Relaxed structures: BaSi2

Shear strain was applied to BaSi2 between [11-20] and [0001]. The strain is the decrease of the right angle between them, in hundredths of a radian. Only the atoms relaxed in the strained cells.

BaSi2 (P-3m1), relaxed in PBE+D3 (CP2K):
{"group": "P-3m1", "cell": {"a": 4.039, "c": 5.32}, "sites": [["Ba", "1a", 0, 0, 0], ["Si", "2d", "1/3", "2/3", 0.4354]]}

BaSi2 (P-3m1), +1.5% shear strain between [11-20] and [0001], relaxed in PBE (our DFT code):
{"group": "P-1", "cell": {"a": 4.071, "b": 4.071, "c": 5.342, "alpha": 90.43, "beta": 90.43, "gamma": 120.0}, "sites": [["Ba", "1a", 0, 0, 0], ["Si", "2i", 0.3328, 0.6662, 0.4361]]}

BaSi2 (P-3m1), +1.5% shear strain between [11-20] and [0001], relaxed in WC (Quantum ESPRESSO):
{"group": "P-1", "cell": {"a": 4.044, "b": 4.044, "c": 5.225, "alpha": 90.43, "beta": 90.43, "gamma": 120.0}, "sites": [["Ba", "1a", 0, 0, 0], ["Si", "2i", 0.3328, 0.6662, 0.4405]]}

BaSi2 (P-3m1), +1.5% shear strain between [11-20] and [0001], relaxed in PBE+D3 (CP2K):
{"group": "P-1", "cell": {"a": 4.038, "b": 4.038, "c": 5.32, "alpha": 90.43, "beta": 90.43, "gamma": 120.0}, "sites": [["Ba", "1a", 0, 0, 0], ["Si", "2i", 0.3328, 0.6661, 0.4355]]}

BaSi2 (P-3m1), +3% shear strain between [11-20] and [0001], relaxed in PBE (our DFT code):
{"group": "P-1", "cell": {"a": 4.071, "b": 4.071, "c": 5.343, "alpha": 90.86, "beta": 90.86, "gamma": 119.99}, "sites": [["Ba", "1a", 0, 0, 0], ["Si", "2i", 0.3323, 0.6657, 0.4363]]}

BaSi2 (P-3m1), +3% shear strain between [11-20] and [0001], relaxed in WC (Quantum ESPRESSO):
{"group": "P-1", "cell": {"a": 4.045, "b": 4.045, "c": 5.226, "alpha": 90.86, "beta": 90.86, "gamma": 119.99}, "sites": [["Ba", "1a", 0, 0, 0], ["Si", "2i", 0.3323, 0.6657, 0.4407]]}

BaSi2 (P-3m1), +3% shear strain between [11-20] and [0001], relaxed in PBE+D3 (CP2K):
{"group": "P-1", "cell": {"a": 4.038, "b": 4.038, "c": 5.32, "alpha": 90.86, "beta": 90.86, "gamma": 119.99}, "sites": [["Ba", "1a", 0, 0, 0], ["Si", "2i", 0.3322, 0.6656, 0.4357]]}

BaSi2 (P-3m1), +4.5% shear strain between [11-20] and [0001], relaxed in PBE (our DFT code):
{"group": "P-1", "cell": {"a": 4.071, "b": 4.071, "c": 5.343, "alpha": 91.29, "beta": 91.29, "gamma": 119.99}, "sites": [["Ba", "1a", 0, 0, 0], ["Si", "2i", 0.3317, 0.6652, 0.4366]]}

BaSi2 (P-3m1), +4.5% shear strain between [11-20] and [0001], relaxed in WC (Quantum ESPRESSO):
{"group": "P-1", "cell": {"a": 4.045, "b": 4.045, "c": 5.226, "alpha": 91.29, "beta": 91.29, "gamma": 119.99}, "sites": [["Ba", "1a", 0, 0, 0], ["Si", "2i", 0.3318, 0.6652, 0.441]]}

BaSi2 (P-3m1), +4.5% shear strain between [11-20] and [0001], relaxed in r2SCAN (our DFT code):
{"group": "P-1", "cell": {"a": 4.058, "b": 4.058, "c": 5.379, "alpha": 91.29, "beta": 91.29, "gamma": 119.99}, "sites": [["Ba", "1a", 0, 0, 0], ["Si", "2i", 0.3317, 0.6652, 0.4363]]}

BaSi2 (P-3m1), +4.5% shear strain between [11-20] and [0001], relaxed in PBE+D3 (CP2K):
{"group": "P-1", "cell": {"a": 4.038, "b": 4.038, "c": 5.321, "alpha": 91.29, "beta": 91.29, "gamma": 119.99}, "sites": [["Ba", "1a", 0, 0, 0], ["Si", "2i", 0.3317, 0.6651, 0.436]]}
